Relaxed structures: NaI

Hydrostatic pressure was applied to NaI. The atoms and the lattice relaxed at each pressure.

NaI (Fm-3m), at 0.5 GPa, relaxed in r2SCAN (VASP):
{"group": "Fm-3m", "cell": {"a": 6.389}, "sites": [["I", "4b", 0, 0, 0.5], ["Na", "4a", 0, 0, 0]]}

NaI (Fm-3m), at 0.5 GPa, relaxed in PW91 (GPAW):
{"group": "Fm-3m", "cell": {"a": 6.459}, "sites": [["I", "4b", 0, 0, 0.5], ["Na", "4a", 0, 0, 0]]}

NaI (Fm-3m), at 0.5 GPa, relaxed in PBE+D3(BJ) (CP2K):
{"group": "Fm-3m", "cell": {"a": 6.345}, "sites": [["I", "4b", 0, 0, 0.5], ["Na", "4a", 0, 0, 0]]}

NaI (Fm-3m), at 1 GPa, relaxed in r2SCAN (VASP):
{"group": "Fm-3m", "cell": {"a": 6.34}, "sites": [["I", "4b", 0, 0, 0.5], ["Na", "4a", 0, 0, 0]]}

NaI (Fm-3m), at 1 GPa, relaxed in PW91 (GPAW):
{"group": "Fm-3m", "cell": {"a": 6.401}, "sites": [["I", "4b", 0, 0, 0.5], ["Na", "4a", 0, 0, 0]]}

NaI (Fm-3m), at 1 GPa, relaxed in PBE+D3(BJ) (CP2K):
{"group": "Fm-3m", "cell": {"a": 6.299}, "sites": [["I", "4b", 0, 0, 0.5], ["Na", "4a", 0, 0, 0]]}

NaI (Fm-3m), at 1.5 GPa, relaxed in r2SCAN (VASP):
{"group": "Fm-3m", "cell": {"a": 6.292}, "sites": [["I", "4b", 0, 0, 0.5], ["Na", "4a", 0, 0, 0]]}

NaI (Fm-3m), at 1.5 GPa, relaxed in PW91 (GPAW):
{"group": "Fm-3m", "cell": {"a": 6.35}, "sites": [["I", "4b", 0, 0, 0.5], ["Na", "4a", 0, 0, 0]]}

NaI (Fm-3m), at 1.5 GPa, relaxed in PBE+D3(BJ) (CP2K):
{"group": "Fm-3m", "cell": {"a": 6.257}, "sites": [["I", "4b", 0, 0, 0.5], ["Na", "4a", 0, 0, 0]]}
